Crystal record: CaNbNO2 (P4mm)

This crystal was derived from BaNbNO2 (P4mm) by replacing Ba by Ca.

VASP relaxed the cell in HSE06, with PBE PAW potentials (N, O, Ca_sv, Nb_sv), a 520 eV cutoff, Gaussian smearing of 0.02 eV, 25% exact exchange screened at 0.2 1/Å, and energies, forces and stresses corrected to twice the k-points along each axis by r2SCAN's change. That geometry also served for RPA@r2SCAN (VASP). A copy was also relaxed with r2SCAN (VASP).

Computing times, on virtual CPUs of a shared Intel Xeon server
Method | k-points | One run
HSE06 (VASP) | 4×4×4 | not given
r2SCAN (VASP) | 6×6×6 | not given
rSCAN (GPAW) | 6×6×6 | 2.9 min on 2 CPUs
TASK (VASP) | 6×6×6 | not given
DD-RSH-CAM (VASP) | 4×4×3 | not given
RPA@r2SCAN (VASP) | n/a | not given
HSE06+BSE (VASP) | 8×8×8 | not given
PBEsol+DMFT (w2dynamics) | 14×14×12 | not given
One run is the wall time to compute the 5-atom cell from scratch, at fixed geometry with those k-points, plus any analysis of its bands, orbitals and charges, which differs between methods. One run of DD-RSH-CAM (VASP) leaves out the run for its permittivity. Semilocal runs correct the energies, forces and stresses of HSE06 (VASP) for a coarse k-mesh, and a single run's time leaves them out. The time of a method with +BSE in its name includes its semilocal bands and screening, but not the run whose gap it borrows. The RPA's time for a cell covers about twenty starts of its program, on the primitive cell and several k-meshes, which count as one run. DMFT's k-points and times are for primitive cells, which can have fewer atoms, and one run covers its bands and all the iterations of its loop.

The RPA's numerical error is about 5 meV per atom in a crystal with a clear gap and 15 in one without, or at times three times that, so it doesn't resolve smaller differences. The HSE06 k-mesh is coarse, which can put its gap about 0.05 eV off.

The crystal is tetragonal (P4mm). Its primitive cell in POSCAR format:
CaNbNO2
1.0
3.8126 0 0
0 3.8126 0
0 0 4.6963
N O Nb Ca
1 2 1 1
Direct
0.5 0.5 0.0992
0.5 0 0.6006
0 0.5 0.6006
0.5 0.5 0.479
0 0 0.9224

Ca has 4 N at 2.82 and 4 O at 2.43 Å; Nb has 1 N at 1.78 and 4 O at 1.99 Å.

Method | Band gap (eV) | Formation energy (eV/atom) | Volume per atom (Å³)
HSE06 | 3.35 | −2.384 | 13.65
r2SCAN | 2.33 | −2.538 | 13.72
RPA@r2SCAN | n/a | −2.371 | n/a

In HSE06 the gap is indirect; the conduction edge is mainly Nb d. Dynamical mean-field theory (PBEsol+DMFT in w2dynamics; U = 3.1 eV and J = 0.48 eV on Nb d; a static U of 6 eV on N p and 8 eV on O p) describes the paramagnet at 600 K. Such results depend on U and J, and a gap is typically 0.6 eV off. The paramagnet is an insulator, whose states are 12% Nb d just below the gap and 91% just above. It has a gap of about 2.5 eV and no large unscreened d moment. Excitons were added by the Bethe-Salpeter equation (HSE06+BSE, in VASP), on r2SCAN bands moved rigidly to the gap of HSE06. In tests, such excitons' binding energies lay 10 to 90% above those of published calculations. The ions are held still. In a polar crystal their screening weakens the real binding, at times severalfold if it is well under 1 eV. The equation's k-mesh and limited bands can put its refractive index 5% off, or 10% near the absorption edge. HSE06's gap is often 1 to 3 eV too narrow in a wide-gap crystal, and about 1 eV in a thin film, which puts the excitons too low by as much, and an index up to 15% too high. In HSE06+BSE, the lowest direct exciton's binding energy is 0.56 eV, the lowest bright exciton's energy is 2.86 eV and the mean refractive index at 589 nm is 2.26. The binding energy counts from the smallest direct gap, and that exciton is bright.

A sample of this composition has been made, with a cell that fits Pnma (quoted by Xu et al., 2020).

At 0 K, PBEsol in the program Quantum ESPRESSO finds no imaginary vibration at the zone centre, though the machine-learned potential MACE-MPA-0 finds it unstable, with imaginary vibration in a supercell of 40 atoms (down to 83i cm⁻¹).